Relaxed structures: Ga2TeSe

Biaxial strain was applied to Ga2TeSe in the (0001) plane. Positive strain is tensile. Indices refer to the conventional cell of the ordered crystal (R3m). The atoms and the rest of the lattice relaxed, so that the only stress is the imposed one.

Ga2TeSe (R3m), relaxed in PBE+D3(BJ) (GPAW):
{"group": "R3m", "cell": {"a": 3.939, "c": 24.302}, "sites": [["Ga", "3a", 0, 0, 0.0483], ["Ga", "3a", 0, 0, 0.9475], ["Se", "3a", 0, 0, 0.5683], ["Te", "3a", 0, 0, 0.7699]]}

Ga2TeSe (R3m), relaxed in LDA (VASP):
{"group": "R3m", "cell": {"a": 3.886, "c": 24.012}, "sites": [["Ga", "3a", 0, 0, 0.0522], ["Ga", "3a", 0, 0, 0.9521], ["Se", "3a", 0, 0, 0.4311], ["Te", "3a", 0, 0, 0.2305]]}

Ga2TeSe (R3m), relaxed in r2SCAN+rVV10 (our DFT code):
{"group": "R3m", "cell": {"a": 3.922, "c": 24.735}, "sites": [["Ga", "3a", 0, 0, 0.0469], ["Ga", "3a", 0, 0, 0.9488], ["Se", "3a", 0, 0, 0.5714], ["Te", "3a", 0, 0, 0.7669]]}

Ga2TeSe (R3m), -0.5% biaxial strain in the (0001) plane, relaxed in PBE+D3(BJ) (GPAW):
{"group": "R3m", "cell": {"a": 3.919, "c": 24.391}, "sites": [["Ga", "3a", 0, 0, 0.0481], ["Ga", "3a", 0, 0, 0.9477], ["Se", "3a", 0, 0, 0.5683], ["Te", "3a", 0, 0, 0.7699]]}

Ga2TeSe (R3m), -1% biaxial strain in the (0001) plane, relaxed in PBE+D3(BJ) (GPAW):
{"group": "R3m", "cell": {"a": 3.899, "c": 24.477}, "sites": [["Ga", "3a", 0, 0, 0.0521], ["Ga", "3a", 0, 0, 0.9521], ["Se", "3a", 0, 0, 0.4318], ["Te", "3a", 0, 0, 0.23]]}

Ga2TeSe (R3m), -1.5% biaxial strain in the (0001) plane, relaxed in PBE+D3(BJ) (GPAW):
{"group": "R3m", "cell": {"a": 3.88, "c": 24.561}, "sites": [["Ga", "3a", 0, 0, 0.0519], ["Ga", "3a", 0, 0, 0.9523], ["Se", "3a", 0, 0, 0.4318], ["Te", "3a", 0, 0, 0.23]]}

Ga2TeSe (R3m), -1.5% biaxial strain in the (0001) plane, relaxed in LDA (VASP):
{"group": "R3m", "cell": {"a": 3.827, "c": 24.308}, "sites": [["Ga", "3a", 0, 0, 0.0515], ["Ga", "3a", 0, 0, 0.9528], ["Se", "3a", 0, 0, 0.431], ["Te", "3a", 0, 0, 0.2306]]}

Ga2TeSe (R3m), -1.5% biaxial strain in the (0001) plane, relaxed in r2SCAN+rVV10 (our DFT code):
{"group": "R3m", "cell": {"a": 3.863, "c": 24.985}, "sites": [["Ga", "3a", 0, 0, 0.0464], ["Ga", "3a", 0, 0, 0.9493], ["Se", "3a", 0, 0, 0.5714], ["Te", "3a", 0, 0, 0.7669]]}

Ga2TeSe (R3m), -1.5% biaxial strain in the (0001) plane, other dimensions held, relaxed in PBE+D3(BJ) (GPAW):
{"group": "R3m", "cell": {"a": 3.88, "c": 24.302}, "sites": [["Ga", "3a", 0, 0, 0.0523], ["Ga", "3a", 0, 0, 0.9519], ["Se", "3a", 0, 0, 0.4326], ["Te", "3a", 0, 0, 0.2292]]}
